Relaxed structures: YZrN2

In YZrN2, every Y atom was replaced by La or Lu. Each began in the structure of YZrN2, and the atoms and the lattice relaxed within its symmetry.

YZrN2 (R-3m), relaxed in optB86b-vdW (VASP):
{"group": "R-3m", "cell": {"a": 3.315, "c": 16.444}, "sites": [["N", "6c", 0, 0, 0.2439], ["Y", "3a", 0, 0, 0], ["Zr", "3b", 0, 0, 0.5]]}

YZrN2 (R-3m), relaxed in r2SCAN+D3(BJ)+SOC (our DFT code):
{"group": "R-3m", "cell": {"a": 3.313, "c": 16.43}, "sites": [["N", "6c", 0, 0, 0.2438], ["Y", "3a", 0, 0, 0], ["Zr", "3b", 0, 0, 0.5]]}

YZrN2 (R-3m), relaxed in MS0 (VASP):
{"group": "R-3m", "cell": {"a": 3.324, "c": 16.477}, "sites": [["N", "6c", 0, 0, 0.2439], ["Y", "3a", 0, 0, 0], ["Zr", "3b", 0, 0, 0.5]]}

YZrN2 (R-3m), relaxed in rev-vdW-DF2 (CP2K):
{"group": "R-3m", "cell": {"a": 3.321, "c": 16.465}, "sites": [["N", "6c", 0, 0, 0.2437], ["Y", "3a", 0, 0, 0], ["Zr", "3b", 0, 0, 0.5]]}

LaZrN2 (R-3m), relaxed in optB86b-vdW (VASP):
{"group": "R-3m", "cell": {"a": 3.377, "c": 17.595}, "sites": [["La", "3a", 0, 0, 0], ["N", "6c", 0, 0, 0.2356], ["Zr", "3b", 0, 0, 0.5]]}

LaZrN2 (R-3m), relaxed in r2SCAN+D3(BJ)+SOC (our DFT code):
{"group": "R-3m", "cell": {"a": 3.371, "c": 17.635}, "sites": [["La", "3a", 0, 0, 0], ["N", "6c", 0, 0, 0.2351], ["Zr", "3b", 0, 0, 0.5]]}

LaZrN2 (R-3m), relaxed in MS0 (VASP):
{"group": "R-3m", "cell": {"a": 3.38, "c": 17.611}, "sites": [["La", "3a", 0, 0, 0], ["N", "6c", 0, 0, 0.2355], ["Zr", "3b", 0, 0, 0.5]]}

LaZrN2 (R-3m), relaxed in rev-vdW-DF2 (CP2K):
{"group": "R-3m", "cell": {"a": 3.391, "c": 17.669}, "sites": [["La", "3a", 0, 0, 0], ["N", "6c", 0, 0, 0.2349], ["Zr", "3b", 0, 0, 0.5]]}

LuZrN2 (R-3m), relaxed in PBEsol (our DFT code):
{"group": "R-3m", "cell": {"a": 3.255, "c": 16.049}, "sites": [["Lu", "3a", 0, 0, 0], ["N", "6c", 0, 0, 0.247], ["Zr", "3b", 0, 0, 0.5]]}

LuZrN2 (R-3m), relaxed in optB86b-vdW (VASP):
{"group": "R-3m", "cell": {"a": 3.273, "c": 16.15}, "sites": [["Lu", "3a", 0, 0, 0], ["N", "6c", 0, 0, 0.247], ["Zr", "3b", 0, 0, 0.5]]}

LuZrN2 (R-3m), relaxed in r2SCAN+D3(BJ)+SOC (our DFT code):
{"group": "R-3m", "cell": {"a": 3.265, "c": 16.102}, "sites": [["Lu", "3a", 0, 0, 0], ["N", "6c", 0, 0, 0.2473], ["Zr", "3b", 0, 0, 0.5]]}

LuZrN2 (R-3m), relaxed in MS0 (VASP):
{"group": "R-3m", "cell": {"a": 3.276, "c": 16.199}, "sites": [["Lu", "3a", 0, 0, 0], ["N", "6c", 0, 0, 0.2469], ["Zr", "3b", 0, 0, 0.5]]}

LuZrN2 (R-3m), relaxed in rev-vdW-DF2 (CP2K):
{"group": "R-3m", "cell": {"a": 3.273, "c": 16.129}, "sites": [["Lu", "3a", 0, 0, 0], ["N", "6c", 0, 0, 0.2471], ["Zr", "3b", 0, 0, 0.5]]}

LaZrN2 (R-3m), held on the lattice of YZrN2, relaxed in r2SCAN (our DFT code):
{"group": "R-3m", "cell": {"a": 3.325, "c": 16.484}, "sites": [["La", "3a", 0, 0, 0], ["N", "6c", 0, 0, 0.2358], ["Zr", "3b", 0, 0, 0.5]]}

LaZrN2 (R-3m), held on the lattice of YZrN2, relaxed in PBEsol (our DFT code):
{"group": "R-3m", "cell": {"a": 3.298, "c": 16.364}, "sites": [["La", "3a", 0, 0, 0], ["N", "6c", 0, 0, 0.236], ["Zr", "3b", 0, 0, 0.5]]}

LaZrN2 (R-3m), held on the lattice of YZrN2, relaxed in optB86b-vdW (VASP):
{"group": "R-3m", "cell": {"a": 3.315, "c": 16.444}, "sites": [["La", "3a", 0, 0, 0], ["N", "6c", 0, 0, 0.2361], ["Zr", "3b", 0, 0, 0.5]]}

LaZrN2 (R-3m), held on the lattice of YZrN2, relaxed in r2SCAN+D3(BJ)+SOC (our DFT code):
{"group": "R-3m", "cell": {"a": 3.313, "c": 16.43}, "sites": [["La", "3a", 0, 0, 0], ["N", "6c", 0, 0, 0.2358], ["Zr", "3b", 0, 0, 0.5]]}

LaZrN2 (R-3m), held on the lattice of YZrN2, relaxed in MS0 (VASP):
{"group": "R-3m", "cell": {"a": 3.324, "c": 16.477}, "sites": [["La", "3a", 0, 0, 0], ["N", "6c", 0, 0, 0.2362], ["Zr", "3b", 0, 0, 0.5]]}

LaZrN2 (R-3m), held on the lattice of YZrN2, relaxed in rev-vdW-DF2 (CP2K):
{"group": "R-3m", "cell": {"a": 3.321, "c": 16.465}, "sites": [["La", "3a", 0, 0, 0], ["N", "6c", 0, 0, 0.2355], ["Zr", "3b", 0, 0, 0.5]]}
